Relaxed structures from a DFT study of H on O's site in HfSiO4 (I41/amd)

They can include metastable forms and reference structures, such as a clean host or a free molecule. Learned potentials proposed many of the starting structures, and made any amorphous part.

A periodic cell (HHf16O63Si16, charge +1), relaxed in r2SCAN:
96
Lattice="6.5812 -6.5812 5.9708 6.5812 6.5812 5.9708 -6.5812 -6.5812 5.9708" pbc="T T T"
O -1.202 -1.624 2.63
O 1.203 -1.635 2.63
Si 0 -1.637 3.736
Hf 3.304 1.645 3.734
O 3.296 -2.869 4.145
O 3.279 -0.433 4.145
O -0.005 -2.86 4.804
O 0.007 -0.42 4.808
Hf 0 -4.93 5.228
Si 3.287 -1.65 5.227
O -2.091 -4.931 5.629
O 2.09 -4.925 5.628
O 2.075 1.647 5.637
O 4.516 1.641 5.635
O -4.551 -4.975 5.659
O 4.549 -4.977 5.658
O 2.071 -1.651 6.313
O 4.513 -1.655 6.297
Si -3.305 -4.938 6.715
Si 3.304 -4.939 6.714
Hf 0 -1.637 6.731
Hf 6.581 -1.647 6.716
Si 3.296 1.644 6.714
Hf 6.58 4.796 6.735
O 0 -6.14 7.114
O 6.579 -3.794 7.074
O 0 -3.704 7.134
O 6.583 0.403 7.126
O 6.579 2.817 7.123
H 6.603 -6.168 7.358
O -3.305 -6.154 7.798
O 3.295 -6.157 7.793
O -3.29 -3.719 7.793
O 3.295 -3.721 7.795
O 3.297 0.427 7.796
O 3.305 2.862 7.794
Hf -3.283 -8.227 8.209
Hf 3.282 -8.228 8.208
Si 0.001 -4.929 8.201
Si 6.582 -4.904 8.239
Hf 3.286 -1.647 8.213
Si 6.581 1.6 8.218
O -1.218 -8.208 8.61
O 1.217 -8.209 8.609
O 5.368 -1.666 8.611
O 7.795 -1.668 8.612
O -1.213 -1.597 8.657
O 1.213 -1.598 8.658
O -1.213 -4.94 9.284
O 1.214 -4.94 9.285
O 5.355 -4.945 9.278
O 7.807 -4.92 9.285
O 5.364 1.634 9.289
O 7.799 1.638 9.287
Si 0 -8.197 9.68
Hf 3.278 -4.938 9.702
Si -0.001 -1.598 9.746
Si 6.581 -1.649 9.697
Hf 3.303 1.639 9.693
Hf 9.861 1.639 9.694
O 3.288 -9.451 10.117
O 3.297 -7.015 10.114
O 3.281 -2.864 10.116
O 9.885 -2.864 10.115
O 3.293 -0.427 10.117
O 9.868 -0.426 10.117
O 0 -9.423 10.752
O 0 -7.006 10.78
O 0 -2.857 10.79
O 6.575 -2.865 10.775
O 6.583 -0.426 10.771
O -0.001 -0.407 10.895
Hf -0.001 -11.446 11.089
Si 3.294 -8.231 11.198
Hf 0 -4.956 11.174
Hf 6.583 -4.932 11.205
Si 3.283 -1.646 11.195
Si 9.879 -1.645 11.194
O 2.066 -4.939 11.606
O 4.507 -4.936 11.604
O 2.069 -8.237 12.269
O 4.511 -8.226 12.283
O 8.661 -1.65 12.272
O 2.059 -1.64 12.277
O 4.5 -1.644 12.274
O 11.103 -1.639 12.277
Si 3.287 -4.937 12.683
Hf 6.581 -1.633 12.67
O 6.582 -6.144 13.09
O 6.581 -3.704 13.088
O 3.285 -6.153 13.766
O 3.281 -3.718 13.763
Hf 3.296 -8.229 14.185
Si 6.582 -4.922 14.153
O 5.368 -4.922 15.241
O 7.796 -4.922 15.241

A periodic cell (HHf16O63Si16, charge -1), relaxed in r2SCAN:
96
Lattice="6.5812 -6.5812 5.9708 6.5812 6.5812 5.9708 -6.5812 -6.5812 5.9708" pbc="T T T"
O -1.253 -1.727 2.705
O 1.204 -1.558 2.671
Si -0.021 -1.639 3.748
Hf 3.226 1.639 3.718
O 3.295 -0.429 4.145
O 3.27 -2.858 4.157
O 0.039 -2.86 4.822
O -0.055 -0.437 4.837
Hf 0.021 -4.934 5.22
Si 3.283 -1.639 5.231
O 4.513 -4.961 5.633
O 2.087 -4.947 5.648
O -4.414 -4.792 5.562
O 2.053 1.642 5.633
O 4.484 1.644 5.636
O -2.026 -4.926 5.653
O 4.5 -1.66 6.311
O 2.067 -1.623 6.313
H -5.695 -6.249 6.561
Si -3.266 -4.909 6.704
Si 3.309 -4.935 6.727
Hf 6.57 -1.706 6.735
Hf -0.014 -1.639 6.726
Si 3.273 1.645 6.711
Hf 6.597 5.213 6.802
O 0.007 -6.153 7.134
O 6.569 -3.919 7.112
O 0.006 -3.717 7.142
O 6.573 0.421 7.148
O 6.595 2.895 7.128
O -3.302 -6.151 7.757
O 3.285 -6.138 7.823
O -3.295 -3.719 7.811
O 3.274 -3.707 7.791
O 3.288 0.43 7.795
O 3.269 2.864 7.787
Hf -3.295 -8.226 8.207
Hf 3.293 -8.218 8.22
Si 6.439 -5.247 8.182
Si -0.018 -4.938 8.221
Hf 3.27 -1.644 8.22
Si 6.59 1.674 8.196
O -1.224 -8.227 8.637
O 1.208 -8.223 8.639
O -1.239 -1.661 8.604
O 5.356 -1.675 8.626
O 7.78 -1.685 8.616
O 1.194 -1.613 8.643
O -1.252 -4.952 9.277
O 7.74 -5.04 9.271
O 1.194 -4.935 9.301
O 5.375 1.661 9.289
O 7.803 1.651 9.293
O 5.316 -4.847 9.378
Si -0.008 -8.217 9.722
Hf 3.277 -4.924 9.731
Si -0.042 -1.659 9.709
Si 6.573 -1.66 9.705
Hf 9.882 1.644 9.716
Hf 3.313 1.669 9.693
O 3.292 -9.423 10.1
O 3.275 -6.997 10.138
O 9.865 -2.862 10.136
O 3.275 -2.845 10.112
O 3.287 -0.414 10.136
O 9.857 -0.438 10.112
O 0 -9.442 10.799
O -0.014 -7.011 10.805
O -0.032 -2.872 10.757
O 6.598 -2.85 10.805
O -0.134 -0.416 10.752
O 6.582 -0.429 10.769
Hf 0.071 -11.534 11.2
Si 3.275 -8.225 11.198
Hf -0.021 -4.898 11.222
Hf 6.552 -4.927 11.169
Si 3.286 -1.644 11.206
Si 9.88 -1.638 11.211
O 2.063 -4.933 11.622
O 4.492 -4.921 11.653
O 2.06 -8.244 12.28
O 4.491 -8.242 12.275
O 2.09 -1.703 12.29
O 4.515 -1.647 12.274
O 8.656 -1.634 12.284
O 11.084 -1.59 12.302
Si 3.267 -4.931 12.71
Hf 6.586 -1.646 12.699
O 6.567 -6.152 13.108
O 6.589 -3.71 13.109
O 3.27 -6.158 13.776
O 3.276 -3.719 13.791
Hf 3.277 -8.23 14.184
Si 6.575 -4.932 14.178
O 5.356 -4.916 15.247
O 7.8 -4.945 15.25

A periodic cell (HHf16O63Si16, charge -3), relaxed in r2SCAN:
96
Lattice="6.5812 -6.5812 5.9708 6.5812 6.5812 5.9708 -6.5812 -6.5812 5.9708" pbc="T T T"
Hf -0.004 -1.009 0.932
H 1.034 0.535 0.949
O -1.265 -1.713 2.724
O 1.278 -1.718 2.743
Si 0.001 -1.63 3.729
Hf 3.232 1.646 3.723
O 3.302 -2.854 4.141
O 3.298 -0.424 4.15
O -0.003 -2.855 4.832
O -0.014 -0.443 4.843
Hf 0.002 -4.927 5.207
Si 3.297 -1.644 5.219
O -4.418 -4.821 5.548
O 4.43 -4.864 5.568
O 4.483 1.625 5.619
O -2.035 -4.93 5.653
O 2.045 -4.934 5.652
O 2.06 1.653 5.652
O 4.499 -1.665 6.313
O 2.077 -1.643 6.294
Si -3.278 -4.913 6.702
Si 3.284 -4.923 6.711
Hf 6.578 -1.77 6.732
Hf -0.004 -1.635 6.716
Si 3.29 1.645 6.708
O 0 -6.158 7.112
O 6.612 -3.859 7.148
O 6.57 2.788 7.075
O -0.002 -3.718 7.152
O 6.579 0.332 7.181
O -3.271 -6.138 7.776
O 3.27 -6.137 7.793
O -3.29 -3.708 7.797
O 3.279 -3.706 7.791
O 3.31 0.42 7.778
O 3.291 2.864 7.78
Si 6.509 -5.35 8.1
Hf -3.315 -8.222 8.195
Hf 3.311 -8.219 8.199
Si -0.01 -4.955 8.218
Hf 3.281 -1.642 8.213
Si 6.579 1.623 8.177
O -1.218 -8.225 8.624
O 1.214 -8.229 8.633
O 5.356 -1.706 8.634
O 7.803 -1.698 8.635
O -1.221 -1.607 8.608
O 1.215 -1.612 8.603
O -1.252 -4.996 9.253
O 1.23 -4.995 9.258
O 7.774 -4.952 9.316
O 5.342 -4.905 9.332
O 5.37 1.641 9.288
O 7.794 1.644 9.285
Si -0.006 -8.217 9.719
Hf 3.308 -4.929 9.707
Si -0.001 -1.679 9.706
Si 6.58 -1.666 9.701
Hf 3.288 1.666 9.688
Hf 9.874 1.663 9.696
O 3.294 -9.427 10.099
O 3.282 -7.002 10.127
O 3.252 -2.844 10.124
O 9.898 -2.846 10.132
O 3.305 -0.42 10.113
O 9.848 -0.421 10.108
O -0.007 -2.997 10.576
O -0.022 -9.431 10.799
O -0.002 -7.007 10.793
O 6.582 -2.845 10.81
O 0.009 -0.439 10.75
O 6.579 -0.428 10.754
Hf 6.574 -4.929 11.122
Si 3.282 -8.226 11.19
Hf -0.012 -4.897 11.223
Si 3.269 -1.627 11.208
Si 9.884 -1.621 11.21
Hf -0.015 -11.574 11.268
O 2.083 -4.952 11.599
O 4.506 -4.926 11.626
O 2.075 -8.249 12.277
O 4.496 -8.232 12.271
O 4.516 -1.652 12.258
O 2.09 -1.595 12.305
O 8.64 -1.649 12.263
O 11.064 -1.548 12.306
Si 3.282 -4.937 12.686
Hf 6.578 -1.653 12.696
O 6.573 -6.153 13.085
O 6.576 -3.711 13.11
O 3.27 -6.162 13.753
O 3.295 -3.724 13.764
Hf 3.294 -8.225 14.187
Si 6.583 -4.944 14.172
O 5.348 -4.957 15.223
O 7.831 -4.961 15.199

A periodic cell (HHf16O63Si16, charge -2, atomic moments summing to 0.7 μB), relaxed in r2SCAN:
96
Lattice="6.5812 -6.5812 5.9708 6.5812 6.5812 5.9708 -6.5812 -6.5812 5.9708" pbc="T T T"
O -1.252 -1.678 2.724
O 1.244 -1.633 2.728
Hf 3.246 1.643 3.725
Si -0.008 -1.652 3.755
O 3.286 -2.857 4.149
O 3.301 -0.427 4.147
O 0.008 -2.87 4.836
O -0.028 -0.446 4.845
Hf 0.01 -4.944 5.216
Si 3.291 -1.642 5.224
O 4.466 -4.909 5.598
O -4.412 -4.782 5.551
O 2.057 1.649 5.644
O 4.481 1.627 5.624
O -2.031 -4.933 5.655
O 2.062 -4.94 5.652
O 4.499 -1.664 6.314
O 2.072 -1.635 6.3
H -5.637 -6.082 6.686
Si -3.272 -4.905 6.703
Si 3.292 -4.925 6.719
Hf 6.573 -1.732 6.732
Hf -0.008 -1.643 6.728
Si 3.283 1.646 6.71
Hf 6.577 5.502 6.886
O 0.004 -6.163 7.117
O 6.573 -3.903 7.129
O 6.572 2.825 7.093
O 0.001 -3.724 7.155
O 6.578 0.36 7.173
O -3.304 -6.139 7.766
O 3.288 -6.135 7.808
O -3.286 -3.711 7.808
O 3.276 -3.706 7.795
O 3.298 0.427 7.787
O 3.286 2.867 7.784
Hf -3.308 -8.222 8.201
Hf 3.302 -8.214 8.209
Si 6.493 -5.278 8.161
Si -0.012 -4.959 8.221
Hf 3.275 -1.641 8.218
Si 6.582 1.644 8.184
O -1.221 -8.228 8.629
O 1.211 -8.229 8.637
O 5.355 -1.701 8.631
O 7.792 -1.706 8.625
O -1.227 -1.624 8.603
O 1.207 -1.615 8.61
O -1.255 -5.001 9.258
O 1.22 -4.994 9.272
O 7.763 -4.991 9.298
O 5.372 1.645 9.292
O 7.796 1.646 9.291
O 5.334 -4.889 9.356
Si -0.008 -8.221 9.722
Hf 3.287 -4.925 9.72
Si -0.015 -1.686 9.703
Si 6.577 -1.673 9.702
Hf 3.303 1.67 9.69
Hf 9.874 1.654 9.707
O 3.304 -9.42 10.095
O 3.273 -6.997 10.134
O 9.89 -2.853 10.139
O 3.252 -2.841 10.126
O 3.292 -0.414 10.124
O 9.85 -0.428 10.11
O -0.016 -2.985 10.606
O -0.034 -0.443 10.744
O -0.013 -9.442 10.8
O -0.009 -7.019 10.807
O 6.588 -2.857 10.808
O 6.581 -0.439 10.76
Hf 0.026 -11.556 11.218
Si 3.279 -8.224 11.194
Hf -0.016 -4.895 11.229
Hf 6.565 -4.935 11.158
Si 3.265 -1.627 11.213
Si 9.888 -1.626 11.214
O 2.075 -4.946 11.609
O 4.501 -4.923 11.641
O 2.068 -8.253 12.279
O 4.494 -8.234 12.274
O 4.509 -1.651 12.268
O 2.077 -1.615 12.307
O 8.65 -1.645 12.276
O 11.079 -1.549 12.308
Si 3.274 -4.932 12.698
Hf 6.58 -1.654 12.696
O 6.571 -6.154 13.096
O 6.582 -3.714 13.111
O 3.269 -6.158 13.765
O 3.283 -3.719 13.778
Hf 3.289 -8.226 14.189
Si 6.579 -4.942 14.177
O 7.814 -4.955 15.228
O 5.352 -4.941 15.236

A periodic cell (HHf16O63Si16, atomic moments summing to 0.7 μB), relaxed in r2SCAN:
96
Lattice="6.5812 -6.5812 5.9708 6.5812 6.5812 5.9708 -6.5812 -6.5812 5.9708" pbc="T T T"
O -1.212 -1.605 2.617
O 1.213 -1.604 2.618
Si 0 -1.604 3.703
Hf 3.289 1.652 3.743
O 3.291 -2.862 4.145
O 3.289 -0.427 4.147
O 0 -2.836 4.779
O 0 -0.402 4.801
Hf 0 -4.916 5.215
Si 3.293 -1.645 5.223
O -4.517 -4.967 5.64
O 4.518 -4.968 5.64
O -2.079 -4.929 5.639
O 2.08 -4.93 5.637
O 4.514 1.644 5.637
O 2.081 1.65 5.665
O 4.512 -1.656 6.301
O 2.075 -1.64 6.299
Hf 6.583 4.867 6.64
Si -3.299 -4.935 6.718
Si 3.299 -4.935 6.717
Hf 6.582 -1.687 6.721
Hf -0.001 -1.632 6.695
Si 3.305 1.647 6.725
O 0 -6.138 7.12
O 6.582 -3.827 7.109
O 0.001 -3.708 7.116
O 6.581 0.392 7.138
O 6.582 2.826 7.121
H 6.581 -6.17 7.313
O -3.312 -6.146 7.803
O 3.311 -6.144 7.805
O -3.29 -3.714 7.791
O 3.289 -3.715 7.79
O 3.313 0.428 7.8
O 3.312 2.867 7.799
Hf -3.295 -8.22 8.208
Hf 3.296 -8.22 8.209
Si 0 -4.923 8.201
Hf 3.293 -1.648 8.206
Si 6.582 1.614 8.209
Si 6.58 -4.951 8.297
O -1.218 -8.218 8.624
O 1.218 -8.218 8.624
O 5.369 -1.673 8.622
O 7.793 -1.673 8.622
O -1.219 -1.641 8.611
O 1.219 -1.64 8.61
O -1.215 -4.934 9.28
O 1.215 -4.934 9.28
O 5.367 1.642 9.288
O 7.797 1.642 9.289
O 5.347 -4.827 9.362
O 7.814 -4.829 9.361
Si 0 -8.221 9.7
Hf 3.292 -4.928 9.718
Si 0 -1.65 9.682
Si 6.581 -1.644 9.708
Hf 3.297 1.644 9.702
Hf 9.866 1.644 9.7
O 3.29 -9.444 10.115
O 3.292 -7.007 10.118
O 3.278 -2.854 10.115
O 9.885 -2.855 10.115
O 3.305 -0.426 10.109
O 9.858 -0.427 10.108
O 0 -9.432 10.786
O -0.001 -7.01 10.78
O -0.001 -2.88 10.755
O 6.582 -2.83 10.819
O -0.001 -0.45 10.785
O 6.582 -0.411 10.769
Hf 0 -11.521 11.133
Si 3.288 -8.226 11.193
Hf 0.001 -4.962 11.186
Hf 6.58 -4.907 11.226
Si 3.295 -1.638 11.19
Si 9.868 -1.638 11.191
O 2.066 -4.938 11.609
O 4.501 -4.931 11.637
O 2.069 -8.237 12.271
O 4.506 -8.222 12.269
O 2.073 -1.639 12.259
O 4.504 -1.634 12.277
O 8.659 -1.634 12.278
O 11.09 -1.638 12.26
Si 3.276 -4.935 12.696
Hf 6.58 -1.628 12.69
O 6.582 -6.15 13.095
O 6.582 -3.706 13.11
O 3.268 -6.154 13.77
O 3.269 -3.714 13.77
Hf 3.288 -8.228 14.174
Si 6.581 -4.935 14.168
O 5.357 -4.945 15.235
O 7.806 -4.945 15.235

A periodic cell (HHf16O63Si16, atomic moments summing to 0.6 μB), relaxed in r2SCAN:
96
Lattice="6.5812 -6.5812 5.9708 6.5812 6.5812 5.9708 -6.5812 -6.5812 5.9708" pbc="T T T"
O -1.207 -1.614 2.604
O 1.215 -1.599 2.601
Si 0.005 -1.593 3.693
Hf 3.282 1.658 3.726
O 3.298 -2.858 4.136
O 3.294 -0.424 4.133
O 0.011 -2.825 4.77
O 0.001 -0.397 4.793
Hf 0.011 -4.908 5.205
Si 3.3 -1.64 5.213
O 4.532 -4.973 5.635
O -4.495 -4.948 5.617
O -2.064 -4.922 5.625
O 2.093 -4.926 5.628
O 4.519 1.647 5.626
O 2.085 1.657 5.646
O 4.519 -1.652 6.292
O 2.084 -1.632 6.29
Hf 6.595 4.888 6.65
Si -3.285 -4.927 6.704
Si 3.311 -4.93 6.71
Hf 6.588 -1.694 6.722
Hf 0.006 -1.626 6.689
Si 3.307 1.653 6.711
H 6.687 -6.163 6.948
O 0.009 -6.136 7.109
O 6.58 -3.85 7.103
O 0.008 -3.703 7.106
O 6.588 0.403 7.126
O 6.596 2.844 7.104
O -3.302 -6.142 7.785
O 3.322 -6.138 7.801
O -3.28 -3.71 7.779
O 3.293 -3.707 7.779
O 3.314 0.435 7.787
O 3.315 2.875 7.784
Hf -3.283 -8.214 8.196
Hf 3.297 -8.212 8.2
Si 0.004 -4.919 8.19
Hf 3.296 -1.643 8.199
Si 6.594 1.629 8.194
Si 6.554 -5.023 8.272
O -1.21 -8.217 8.617
O 1.222 -8.214 8.617
O 5.375 -1.669 8.613
O 7.8 -1.671 8.61
O -1.214 -1.645 8.601
O 1.224 -1.64 8.604
O -1.213 -4.933 9.268
O 1.218 -4.929 9.271
O 7.812 -4.855 9.326
O 5.378 1.658 9.271
O 7.806 1.654 9.277
O 5.344 -4.781 9.369
Si 0.006 -8.221 9.696
Hf 3.298 -4.916 9.712
Si 0.004 -1.653 9.674
Si 6.589 -1.638 9.697
Hf 9.878 1.645 9.692
Hf 3.31 1.652 9.688
O 3.298 -9.434 10.102
O 3.3 -7.002 10.108
O 9.891 -2.851 10.111
O 3.278 -2.846 10.108
O 3.314 -0.417 10.098
O 9.866 -0.423 10.099
O 0.01 -9.437 10.778
O 0.004 -7.013 10.778
O 0.003 -2.872 10.757
O 6.601 -2.82 10.812
O -0.003 -0.446 10.764
O 6.589 -0.402 10.755
Hf 0.021 -11.52 11.141
Si 3.294 -8.22 11.184
Hf 0.005 -4.959 11.172
Hf 6.584 -4.896 11.205
Si 3.301 -1.629 11.18
Si 9.879 -1.632 11.184
O 2.072 -4.933 11.6
O 4.507 -4.928 11.635
O 2.078 -1.627 12.249
O 2.076 -8.235 12.263
O 4.511 -8.215 12.26
O 4.511 -1.629 12.267
O 8.671 -1.625 12.272
O 11.107 -1.619 12.251
Si 3.28 -4.929 12.689
Hf 6.59 -1.625 12.677
O 6.589 -6.143 13.089
O 6.591 -3.702 13.103
O 3.275 -6.149 13.763
O 3.275 -3.707 13.762
Hf 3.295 -8.225 14.169
Si 6.589 -4.93 14.163
O 5.367 -4.933 15.234
O 7.812 -4.934 15.234

A periodic cell (HHf16O63Si16, atomic moments summing to 0.6 μB), relaxed in r2SCAN:
96
Lattice="6.5812 -6.5812 5.9708 6.5812 6.5812 5.9708 -6.5812 -6.5812 5.9708" pbc="T T T"
O -1.223 -1.642 2.618
O 1.197 -1.59 2.613
Si -0.012 -1.609 3.707
Hf 3.254 1.646 3.718
O 3.284 -2.863 4.143
O 3.284 -0.431 4.134
O 0.007 -2.841 4.778
O -0.031 -0.41 4.803
Hf 0.006 -4.919 5.209
Si 3.284 -1.643 5.218
O 4.531 -4.99 5.645
O -4.488 -4.928 5.603
O -2.064 -4.927 5.63
O 2.089 -4.934 5.632
O 4.5 1.645 5.626
O 2.065 1.651 5.634
O 4.503 -1.654 6.296
O 2.066 -1.632 6.295
Si -3.289 -4.93 6.702
Si 3.306 -4.936 6.717
Hf 6.572 -1.693 6.724
Hf -0.011 -1.632 6.695
Si 3.286 1.648 6.705
Hf 6.584 4.899 6.676
H 6.874 -6.163 6.9
O 0 -6.142 7.116
O 6.557 -3.853 7.101
O -0.004 -3.709 7.112
O 6.574 0.405 7.127
O 6.59 2.849 7.112
O -3.308 -6.151 7.777
O 3.302 -6.141 7.811
O -3.298 -3.719 7.786
O 3.281 -3.71 7.782
O 3.291 0.432 7.786
O 3.292 2.869 7.781
Hf -3.297 -8.221 8.2
Hf 3.284 -8.217 8.207
Si 6.495 -5.049 8.249
Si -0.013 -4.925 8.196
Hf 3.281 -1.647 8.202
Si 6.584 1.63 8.196
O -1.225 -8.222 8.617
O 1.209 -8.22 8.62
O 5.36 -1.669 8.617
O 7.783 -1.674 8.607
O -1.231 -1.648 8.608
O 1.205 -1.639 8.615
O -1.233 -4.936 9.271
O 1.198 -4.926 9.281
O 7.775 -4.932 9.291
O 7.796 1.646 9.281
O 5.366 1.653 9.273
O 5.322 -4.772 9.387
Si -0.009 -8.221 9.696
Hf 3.281 -4.923 9.721
Si -0.016 -1.652 9.684
Si 6.577 -1.646 9.698
Hf 9.867 1.64 9.699
Hf 3.302 1.652 9.687
O 3.289 -9.438 10.102
O 3.287 -7.005 10.117
O 9.867 -2.861 10.113
O 3.262 -2.849 10.109
O 3.295 -0.42 10.104
O 9.854 -0.432 10.101
O -0.005 -9.438 10.778
O -0.012 -7.015 10.779
O -0.014 -2.867 10.771
O 6.599 -2.831 10.807
O -0.028 -0.441 10.775
O 6.579 -0.412 10.76
Hf 0.031 -11.511 11.147
Si 3.28 -8.226 11.188
Hf -0.014 -4.956 11.182
Hf 6.561 -4.908 11.194
Si 3.288 -1.635 11.184
Si 9.867 -1.64 11.186
O 2.055 -4.936 11.607
O 4.49 -4.932 11.644
O 2.06 -8.241 12.264
O 4.495 -8.228 12.268
O 2.069 -1.645 12.257
O 4.502 -1.638 12.266
O 8.661 -1.631 12.276
O 11.091 -1.619 12.259
Si 3.263 -4.935 12.697
Hf 6.58 -1.632 12.679
O 6.575 -6.148 13.095
O 6.577 -3.708 13.1
O 3.261 -6.155 13.77
O 3.262 -3.713 13.77
Hf 3.279 -8.231 14.171
Si 6.573 -4.931 14.166
O 5.356 -4.933 15.242
O 7.798 -4.933 15.238

A periodic cell (HHf16O63Si16, charge -1), relaxed in r2SCAN:
96
Lattice="6.5812 -6.5812 5.9708 6.5812 6.5812 5.9708 -6.5812 -6.5812 5.9708" pbc="T T T"
H -0.093 -0.265 2.543
O -1.323 -1.954 2.707
O 1.266 -1.881 2.69
Si -0.033 -1.603 3.676
Hf 3.244 1.625 3.72
O 3.26 -0.457 4.147
O 3.326 -2.894 4.17
O -0.008 -2.834 4.824
O -0.031 -0.451 4.852
Hf -0.02 -4.898 5.213
Si 3.279 -1.668 5.234
O -4.518 -4.976 5.65
O 4.48 -4.965 5.645
O -2.092 -4.933 5.638
O 2.052 -4.947 5.642
O 2.044 1.625 5.615
O 4.477 1.63 5.639
O 2.064 -1.666 6.317
O 4.49 -1.648 6.316
Si -3.304 -4.953 6.723
Si 3.266 -4.954 6.723
Hf 6.563 -1.679 6.742
Hf -0.02 -1.642 6.706
Si 3.255 1.622 6.706
Hf 6.564 5.002 6.808
O -0.021 -6.154 7.13
O -0.018 -3.719 7.142
O 6.565 -3.737 7.147
O 6.563 0.431 7.135
O 6.572 2.864 7.099
O -3.288 -6.173 7.801
O 3.274 -6.175 7.8
O -3.305 -3.731 7.798
O 3.26 -3.733 7.798
O 3.263 0.409 7.79
O 3.225 2.836 7.786
Si 6.56 -5.188 8.061
Hf -3.302 -8.259 8.22
Hf 3.263 -8.267 8.223
Si -0.019 -4.942 8.216
Hf 3.268 -1.659 8.218
Si 6.564 1.662 8.201
O -1.232 -8.231 8.628
O 1.192 -8.224 8.626
O -1.235 -1.617 8.65
O 5.342 -1.644 8.633
O 7.784 -1.642 8.635
O 1.198 -1.618 8.652
O 5.346 -4.959 9.238
O 7.779 -4.993 9.233
O -1.239 -4.943 9.291
O 1.205 -4.948 9.287
O 5.342 1.65 9.28
O 7.783 1.651 9.285
Si -0.02 -8.218 9.712
Hf 3.303 -4.952 9.696
Si -0.02 -1.626 9.74
Si 6.562 -1.646 9.707
Hf 3.265 1.631 9.698
Hf 9.865 1.633 9.7
O 3.193 -9.48 10.148
O 3.295 -7.041 10.116
O 3.259 -2.87 10.126
O 9.866 -2.872 10.127
O 3.278 -0.437 10.122
O 9.852 -0.438 10.124
O -0.017 -9.432 10.792
O -0.021 -7.003 10.785
O -0.021 -2.864 10.782
O 6.567 -2.864 10.78
O 6.561 -0.426 10.784
O -0.022 -0.43 10.866
Hf 6.56 -4.949 11.121
Si 3.262 -8.25 11.205
Hf -0.017 -4.925 11.203
Si 3.261 -1.651 11.204
Si 9.868 -1.652 11.205
Hf -0.017 -11.499 11.252
O 2.068 -4.955 11.607
O 4.5 -4.95 11.592
O 4.479 -8.257 12.286
O 2.052 -8.22 12.289
O 4.483 -1.664 12.275
O 8.644 -1.661 12.275
O 2.043 -1.622 12.288
O 11.084 -1.62 12.294
Si 3.287 -4.956 12.68
Hf 6.562 -1.653 12.686
O 6.565 -6.153 13.095
O 6.568 -3.718 13.105
O 3.282 -6.169 13.763
O 3.303 -3.74 13.758
Hf 3.276 -8.238 14.188
Si 6.563 -4.941 14.178
O 5.344 -4.952 15.257
O 7.781 -4.958 15.261
